Relaxed structures from a DFT study of Al on In's site in ZnInGaO4 (R3m); ordered model, neutral

They can include metastable forms, forms that only their symmetry keeps from distorting, and reference structures, such as a clean host or a free molecule. Many lattices were held, and may come from another functional.

A supercell with the defect (1 Al, 9 Ga, 8 In, 36 O and 9 Zn atoms), relaxed in r2SCAN:
63
Lattice="-4.9757 -8.6182 0 -9.9514 0 0 3.3171 -3.8303 -8.603" pbc="T T T"
Zn -6.63 -3.826 -8.593
O -8.295 -10.533 -8.051
O -4.954 -10.521 -8.051
O -1.678 -10.496 -8.068
O -0.012 -7.653 -8.054
O -6.614 -7.645 -8.051
O -4.954 -4.821 -8.068
O -1.66 -4.799 -8.054
O 1.637 -4.798 -8.058
O -3.326 -7.664 -8.009
O -6.631 -3.829 -6.24
Ga -11.616 -10.555 -6.063
Ga -8.299 -10.537 -6.071
Ga -4.966 -10.533 -6.073
O -9.967 -9.584 -6.067
O -6.634 -9.576 -6.091
Ga -9.958 -7.659 -6.078
Ga -6.629 -7.652 -6.073
Ga -3.319 -7.662 -6.058
O -8.294 -6.696 -6.067
O -1.661 -6.705 -6.072
Ga -8.274 -4.777 -6.066
Ga -4.997 -4.783 -6.063
Ga -1.66 -4.795 -6.078
O -3.331 -3.84 -6.067
O 0.005 -3.835 -6.066
O -3.306 -9.585 -6.027
O -4.978 -6.689 -6.027
O -9.946 -7.665 -4.118
O -6.639 -7.661 -4.102
O -3.324 -7.664 -4.103
O -1.66 -4.781 -4.118
O -8.124 -4.689 -4.106
O -5.151 -4.68 -4.095
O -6.63 -2.121 -4.095
O -3.32 -1.917 -4.106
O -0.003 -1.918 -4.102
In -13.245 -9.618 -3.06
In -9.976 -9.617 -3.063
In -11.609 -6.702 -3.058
In -8.272 -6.661 -3.066
In -5.001 -6.661 -3.06
In -9.906 -3.833 -3.067
Al -6.632 -3.829 -3.062
In -3.365 -3.831 -3.063
In -6.633 -9.574 -3.015
O -6.639 -5.536 -2.058
O -8.116 -2.981 -2.058
O -11.606 -8.634 -2.007
O -8.31 -8.607 -1.993
O -4.96 -8.609 -1.981
O -9.935 -5.735 -2
O -3.329 -5.734 -2.007
O -5.148 -2.972 -2.044
O -1.658 -2.892 -1.993
Zn -6.63 -5.706 -0.081
Zn -8.258 -2.886 -0.081
Zn -5.006 -2.889 -0.063
Zn -11.613 -8.627 -0.023
Zn -8.295 -8.614 -0.019
Zn -9.941 -5.737 -0.011
Zn -3.328 -5.74 -0.023
Zn -1.658 -2.872 -0.019

A supercell with the defect (1 Al, 25 Ga, 24 In, 100 O and 25 Zn atoms), relaxed in r2SCAN:
175
Lattice="-8.2929 -4.7879 8.603 0 9.5758 8.603 -8.2929 4.7879 -8.603" pbc="T T T"
Zn -8.293 4.788 -8.596
O -8.293 4.788 -6.235
Ga -9.929 3.844 -6.063
Ga -6.657 3.844 -6.063
Ga -8.293 6.677 -6.063
O -9.769 3.935 -4.101
O -6.816 3.935 -4.101
O -8.293 6.493 -4.101
In -13.257 1.922 -3.056
In -3.328 1.922 -3.056
In -9.919 1.974 -3.062
In -6.667 1.974 -3.062
In -11.542 4.786 -3.062
Al -8.293 4.788 -3.058
In -5.043 4.786 -3.062
In -9.916 7.603 -3.062
In -6.669 7.603 -3.062
In -8.293 10.52 -3.056
O -11.586 2.887 -1.998
O -5 2.887 -1.998
O -8.293 3.089 -2.05
O -9.764 5.637 -2.05
O -6.821 5.637 -2.05
O -8.293 8.59 -1.998
Zn -8.293 2.914 -0.073
Zn -9.916 5.725 -0.073
Zn -6.67 5.725 -0.073
Zn -9.949 0.014 -0.011
Zn -6.637 0.014 -0.011
Zn -11.601 2.878 -0.015
Zn -4.984 2.878 -0.015
Zn -13.255 5.741 -0.011
Zn -3.33 5.741 -0.011
Zn -11.599 8.609 -0.011
Zn -8.293 8.608 -0.015
Zn -4.986 8.609 -0.011
O -9.93 1.935 0.546
O -6.655 1.935 0.546
O -11.582 4.796 0.546
O -5.004 4.796 0.546
O -9.945 7.632 0.546
O -6.641 7.632 0.546
O -13.264 1.918 0.557
O -3.321 1.918 0.557
O -8.293 4.788 0.591
O -8.293 10.529 0.557
Ga -11.617 -0.954 2.528
Ga -8.293 -0.952 2.53
Ga -4.968 -0.954 2.528
O -13.287 -0.006 2.538
O -9.956 0.006 2.512
O -6.629 0.006 2.512
O -3.299 -0.006 2.538
Ga -13.275 1.911 2.529
Ga -9.948 1.921 2.526
Ga -6.638 1.921 2.526
Ga -3.31 1.911 2.529
O -14.941 2.86 2.538
O -11.614 2.87 2.509
O -8.293 2.872 2.547
O -4.971 2.87 2.509
O -1.644 2.86 2.538
Ga -14.927 4.78 2.528
Ga -11.603 4.788 2.527
Ga -8.293 4.788 2.544
Ga -4.982 4.788 2.527
Ga -1.658 4.78 2.528
O -13.265 5.738 2.512
O -9.952 5.746 2.547
O -6.633 5.746 2.547
O -3.32 5.738 2.512
Ga -13.264 7.658 2.53
Ga -9.948 7.655 2.526
Ga -6.637 7.655 2.527
Ga -3.321 7.658 2.53
O -11.602 8.62 2.512
O -8.293 8.624 2.509
O -4.984 8.62 2.512
Ga -11.603 10.538 2.528
Ga -8.293 10.541 2.529
Ga -4.982 10.538 2.528
O -9.947 11.51 2.538
O -6.638 11.51 2.538
O -11.639 -0.951 4.482
O -8.293 -0.952 4.484
O -4.946 -0.951 4.482
O -13.282 1.908 4.49
O -9.964 1.913 4.491
O -6.622 1.913 4.491
O -3.304 1.908 4.49
O -14.936 4.759 4.482
O -11.618 4.778 4.491
O -8.293 4.788 4.501
O -4.968 4.778 4.491
O -1.649 4.759 4.482
O -13.264 7.658 4.484
O -9.947 7.672 4.491
O -6.639 7.672 4.491
O -3.322 7.658 4.484
O -8.293 10.549 4.49
O -11.59 10.556 4.482
O -4.996 10.556 4.482
In -8.293 -2.871 5.556
In -9.969 0.002 5.556
In -6.617 0.002 5.556
In -11.622 2.866 5.569
In -8.293 2.868 5.559
In -4.964 2.866 5.569
In -13.276 5.73 5.556
In -9.955 5.748 5.559
In -6.63 5.748 5.559
In -3.31 5.73 5.556
In -14.926 8.617 5.556
In -11.6 8.632 5.556
In -8.293 8.632 5.569
In -4.986 8.632 5.556
In -1.66 8.617 5.556
O -9.962 -1.913 6.61
O -6.623 -1.913 6.61
O -11.654 0.944 6.618
O -4.932 0.944 6.618
O -8.293 0.95 6.62
O -13.302 3.799 6.618
O -9.958 3.827 6.624
O -6.628 3.827 6.624
O -3.283 3.799 6.618
O -14.931 6.693 6.61
O -11.617 6.707 6.62
O -8.293 6.71 6.624
O -4.969 6.707 6.62
O -1.655 6.693 6.61
O -13.261 9.584 6.61
O -9.941 9.621 6.618
O -6.644 9.621 6.618
O -3.324 9.584 6.61
Zn -9.951 -1.916 8.584
Zn -6.635 -1.916 8.584
Zn -8.293 0.951 8.596
Zn -9.954 3.829 8.597
Zn -6.632 3.829 8.597
Zn -14.928 6.705 8.584
Zn -11.616 6.706 8.596
Zn -8.293 6.706 8.597
Zn -4.97 6.706 8.596
Zn -1.658 6.705 8.584
Zn -13.27 9.576 8.584
Zn -3.316 9.576 8.584
O -8.293 -2.849 9.147
O -14.907 8.607 9.147
O -1.679 8.607 9.147
O -9.96 -0.005 9.161
O -6.625 -0.005 9.161
O -11.616 2.869 9.161
O -8.293 2.869 9.159
O -4.97 2.87 9.161
O -13.277 5.74 9.161
O -9.955 5.747 9.159
O -6.631 5.747 9.159
O -3.309 5.74 9.161
O -11.61 8.628 9.161
O -8.293 8.625 9.161
O -4.976 8.628 9.161
O -8.293 0.954 11.112
Ga -8.293 2.871 11.13
O -9.954 3.829 11.113
O -6.632 3.829 11.113
Ga -9.953 5.746 11.13
Ga -6.633 5.746 11.13
O -11.613 6.705 11.112
O -8.293 6.706 11.113
O -4.972 6.705 11.112
O -8.293 2.869 13.084
O -9.954 5.747 13.084
O -6.631 5.747 13.084
O -8.293 4.788 15.225

A supercell with the defect (1 Al, 9 Ga, 8 In, 36 O and 9 Zn atoms), relaxed in HSE06:
63
Lattice="-4.9688 -8.6062 0 -9.9376 0 0 3.3125 -3.825 -8.6122" pbc="T T T"
Zn -11.59 -12.428 -8.611
O -8.282 -10.518 -8.051
O -4.949 -10.507 -8.052
O -1.673 -10.485 -8.071
O -6.606 -7.637 -8.052
O -0.01 -7.644 -8.054
O -4.949 -4.811 -8.071
O -1.657 -4.792 -8.055
O 1.638 -4.791 -8.057
O -3.32 -7.653 -8.01
O -6.622 -3.824 -6.229
Ga -11.599 -10.541 -6.067
Ga -8.287 -10.523 -6.074
Ga -4.959 -10.519 -6.076
O -9.952 -9.571 -6.069
O -6.625 -9.563 -6.086
Ga -3.314 -7.652 -6.062
Ga -9.944 -7.649 -6.08
Ga -6.62 -7.642 -6.076
O -8.282 -6.687 -6.068
O -1.657 -6.695 -6.073
Ga -8.262 -4.77 -6.068
Ga -4.99 -4.776 -6.067
Ga -1.657 -4.788 -6.08
O -3.326 -3.835 -6.069
O 0.006 -3.83 -6.068
O -3.301 -9.573 -6.034
O -4.972 -6.68 -6.034
O -9.931 -7.654 -4.12
O -3.319 -7.654 -4.108
O -6.628 -7.648 -4.104
O -1.657 -4.774 -4.121
O -8.119 -4.688 -4.107
O -5.135 -4.679 -4.098
O -6.62 -2.109 -4.097
O -3.317 -1.915 -4.108
O 0 -1.916 -4.104
In -13.226 -9.604 -3.068
In -9.961 -9.603 -3.071
In -11.591 -6.693 -3.07
In -8.26 -6.653 -3.074
In -4.992 -6.652 -3.068
In -9.891 -3.827 -3.074
Al -6.622 -3.823 -3.068
In -3.359 -3.826 -3.071
In -6.623 -9.561 -3.027
O -6.628 -5.537 -2.066
O -8.11 -2.972 -2.066
O -5.131 -2.963 -2.053
O -11.588 -8.62 -2.021
O -8.295 -8.596 -2.007
O -4.953 -8.597 -1.997
O -9.92 -5.728 -2.015
O -3.322 -5.726 -2.021
O -1.654 -2.885 -2.006
Zn -6.621 -5.7 -0.081
Zn -8.248 -2.882 -0.081
Zn -4.998 -2.885 -0.064
Zn -11.595 -8.615 -0.028
Zn -8.281 -8.604 -0.024
Zn -9.928 -5.731 -0.018
Zn -3.322 -5.733 -0.028
Zn -1.655 -2.868 -0.024

A supercell with the defect (1 Al, 9 Ga, 8 In, 36 O and 9 Zn atoms), relaxed in PBEsol:
63
Lattice="-4.9748 -8.6167 0 -9.9497 0 0 3.3166 -3.8296 -8.5971" pbc="T T T"
Zn -11.603 -12.442 -8.59
O -1.677 -10.495 -8.065
O -0.011 -7.652 -8.052
O -4.954 -4.82 -8.066
O -1.658 -4.798 -8.052
O 1.638 -4.797 -8.054
O -8.293 -10.531 -8.048
O -4.952 -10.52 -8.049
O -3.325 -7.663 -8.007
O -6.613 -7.643 -8.048
O -6.629 -3.829 -6.237
Ga -11.613 -10.552 -6.06
Ga -8.297 -10.535 -6.068
Ga -4.964 -10.532 -6.069
O -9.964 -9.582 -6.064
O -6.632 -9.575 -6.089
Ga -9.956 -7.658 -6.074
Ga -6.627 -7.651 -6.069
Ga -3.318 -7.661 -6.055
O -8.292 -6.696 -6.063
O -1.66 -6.704 -6.07
Ga -8.273 -4.777 -6.061
Ga -4.994 -4.783 -6.06
Ga -1.659 -4.794 -6.074
O -3.329 -3.84 -6.065
O 0.006 -3.835 -6.063
O -3.305 -9.584 -6.024
O -4.976 -6.689 -6.024
O -9.943 -7.664 -4.113
O -6.637 -7.661 -4.097
O -3.323 -7.663 -4.099
O -1.659 -4.78 -4.113
O -8.124 -4.69 -4.101
O -5.146 -4.681 -4.092
O -6.627 -2.118 -4.092
O -3.318 -1.916 -4.102
O -0.003 -1.918 -4.097
In -13.242 -9.615 -3.058
In -9.973 -9.615 -3.059
In -11.606 -6.701 -3.055
In -8.271 -6.661 -3.063
In -4.998 -6.661 -3.058
In -9.904 -3.832 -3.063
Al -6.63 -3.828 -3.06
In -3.363 -3.83 -3.059
In -6.631 -9.573 -3.011
O -6.637 -5.539 -2.054
O -8.117 -2.979 -2.054
O -11.603 -8.631 -2.004
O -8.307 -8.606 -1.991
O -4.957 -8.607 -1.98
O -9.933 -5.735 -1.997
O -3.326 -5.733 -2.004
O -5.143 -2.97 -2.04
O -1.657 -2.891 -1.991
Zn -6.629 -5.707 -0.081
Zn -8.259 -2.885 -0.081
Zn -5.004 -2.888 -0.063
Zn -11.609 -8.626 -0.023
Zn -8.292 -8.614 -0.02
Zn -9.939 -5.737 -0.01
Zn -3.327 -5.739 -0.023
Zn -1.657 -2.872 -0.019
